Crystal record: La2Si (Cmcm)

La2Si was built from Y2Si (Cmcm) by replacing Y by La.

We optimised the atoms and lattice with plane-wave r2SCAN in our DFT code, keeping the symmetry. For comparison we relaxed it with PBEsol (our DFT code).

Computing times, on virtual CPUs of a shared AMD EPYC server
Method | k-points | One run
r2SCAN (our DFT code) | 9×9×6 | 66 s on 1 CPU
PBEsol (our DFT code) | 9×9×6 | 51 s on 1 CPU
r2SCAN+SOC (our DFT code) | 9×9×6 | 1.8 min on 2 CPUs
HSE06 (our DFT code) | 7×7×5 | 81 s on 4 CPUs
HSE03+SOC (our DFT code) | 7×7×5 | 2.3 min on 16 CPUs
One run is the wall time to compute the 6-atom cell from scratch, at fixed geometry with those k-points, plus any analysis of its bands, orbitals and charges, which differs between methods.

The plasma energy is the unscreened one, from the bands' slopes on the Fermi surface, which was sampled on a fine grid of its own, and not on the k-mesh. It is not the plasmon's energy, which is shifted by transitions between bands. Among metals that have been measured, Drude fits to optical data mostly come within 10% of such values for simple and noble metals. They are up to about 40% lower for transition metals and their compounds, and lower still for strongly correlated ones. The mean over directions is a root mean square. The product ρλ of resistivity and mean free path follows from the Fermi surface alone, which was sampled on a fine grid of its own, and not on the k-mesh. It assumes one mean free path λ for all electrons, and gives neither ρ nor λ by itself. The smaller it is, the less resistivity a thin film's or wire's surfaces add. As a guide to real films it is rough: among metals that have been measured, fits to resistivity against thickness match it for some, and are larger for most, at times tenfold. The mean over directions is a harmonic one.

Method | Formation energy (eV/atom) | Volume per atom (Å³) | Drude plasma energy (mean over directions), in eV | Resistivity times mean free path, ρλ (mean over directions), in 10⁻¹⁶ Ω m²
r2SCAN | −0.554 | 30.99 | 2.16 | 35.9
PBEsol | −0.476 | 29.03 | 2.61 | 23.5

It has no band gap in r2SCAN, and the states at the Fermi level are mainly La d. It has none in HSE06 or HSE03+SOC either. OFR2 in the program VASP has no result, as it failed a test of convergence.

At 0 K, PBEsol finds an imaginary vibration in a supercell of 108 atoms, which may only come from too few k-points, though PBEsol in the program VASP finds no imaginary vibration at the zone centre.

The crystal is orthorhombic (Cmcm). Its primitive cell in extended XYZ format, in Å:
6
Lattice="2.224 -6.2313 0 2.224 6.2313 0 0 0 6.7095" pbc="T T T"
Si 2.224 1.514 1.677
Si 2.224 -1.514 5.032
La 0 0 0
La 0 0 3.355
La 2.224 -2.592 1.677
La 2.224 2.592 5.032